Relaxed structures: WCrAs2Cl2

In WCrAs2Cl2, every Cr atom was replaced by V or Ru. Each began in the structure of WCrAs2Cl2, and the atoms and the lattice relaxed within its symmetry.

WCrAs2Cl2 (P-6m2), spin-polarized, unstable to distortion according to a learned potential, relaxed in PBE+D3(BJ) (GPAW):
{"group": "P-6m2", "cell": {"a": 2.974, "c": 13.38}, "sites": [["As", "2h", "1/3", "2/3", 0.3658], ["Cl", "2g", 0, 0, 0.1384], ["Cr", "1b", 0, 0, 0.5], ["W", "1c", "1/3", "2/3", 0]]}

WVAs2Cl2 (P-6m2), unstable to distortion according to a learned potential, relaxed in PBE+D3(BJ) (GPAW):
{"group": "P-6m2", "cell": {"a": 2.97, "c": 13.637}, "sites": [["As", "2h", "1/3", "2/3", 0.3598], ["Cl", "2g", 0, 0, 0.136], ["V", "1b", 0, 0, 0.5], ["W", "1c", "1/3", "2/3", 0]]}

WRuAs2Cl2 (P-6m2), unstable to distortion according to a learned potential, relaxed in PBE+D3(BJ) (GPAW):
{"group": "P-6m2", "cell": {"a": 3.04, "c": 13.419}, "sites": [["As", "2h", "1/3", "2/3", 0.3667], ["Cl", "2g", 0, 0, 0.1366], ["Ru", "1b", 0, 0, 0.5], ["W", "1c", "1/3", "2/3", 0]]}
